Relaxed structures: Ga4SbAs3

One point defect at a time was put into Ga4SbAs3: Ga vacancy; Ga-on-Sb antisite; As vacancy. The perfect cell has 32 atoms. Its lattice was held, and the atoms relaxed.

Ga4SbAs3 (P-43m), relaxed in PBEsol (GPAW):
{"group": "P-43m", "cell": {"a": 5.799}, "sites": [["As", "3c", 0, 0.5, 0.5], ["Ga", "4e", 0.2579, 0.2579, 0.7421], ["Sb", "1a", 0, 0, 0]]}

A neutral Ga vacancy in Ga4SbAs3 (P-43m), 32-atom cell, relaxed in PBEsol (GPAW):
{"group": "R3m", "cell": {"a": 16.403, "c": 10.045}, "sites": [["As", "9b", 0.0773, 0.1546, 0.9356], ["As", "9b", 0.1625, 0.0812, 0.5786], ["As", "18c", 0.0006, 0.2502, 0.2509], ["Ga", "9b", 0.0793, 0.1586, 0.6815], ["Ga", "9b", 0.1635, 0.0818, 0.3221], ["Ga", "9b", 0.1679, 0.3359, 0.3266], ["Ga", "18c", 0.0091, 0.2526, 0.0033], ["Sb", "3a", 0, 0, 0.1799], ["Sb", "9b", 0.1667, 0.3334, 0.5896]]}

A neutral Ga-on-Sb antisite in Ga4SbAs3 (P-43m), 32-atom cell, spin-polarized, relaxed in PBEsol (GPAW):
{"group": "I-43m", "cell": {"a": 11.599}, "sites": [["As", "24g", 0.0001, 0.2488, 0.7512], ["Ga", "2a", 0, 0, 0], ["Ga", "8c", 0.1223, 0.1223, 0.8777], ["Ga", "24g", 0.1296, 0.1296, 0.3703], ["Sb", "6b", 0, 0, 0.5]]}

A neutral As vacancy in Ga4SbAs3 (P-43m), 32-atom cell, relaxed in PBEsol (GPAW):
{"group": "I-42m", "cell": {"a": 11.599, "c": 11.599}, "sites": [["As", "2b", 0, 0, 0.5], ["As", "4c", 0, 0.5, 0], ["As", "16j", 0.0002, 0.2492, 0.2579], ["Ga", "8i", 0.0842, 0.0842, 0.1412], ["Ga", "8i", 0.1315, 0.1315, 0.6197], ["Ga", "16j", 0.1193, 0.3721, 0.8717], ["Sb", "8i", 0.2255, 0.2255, 0.008]]}
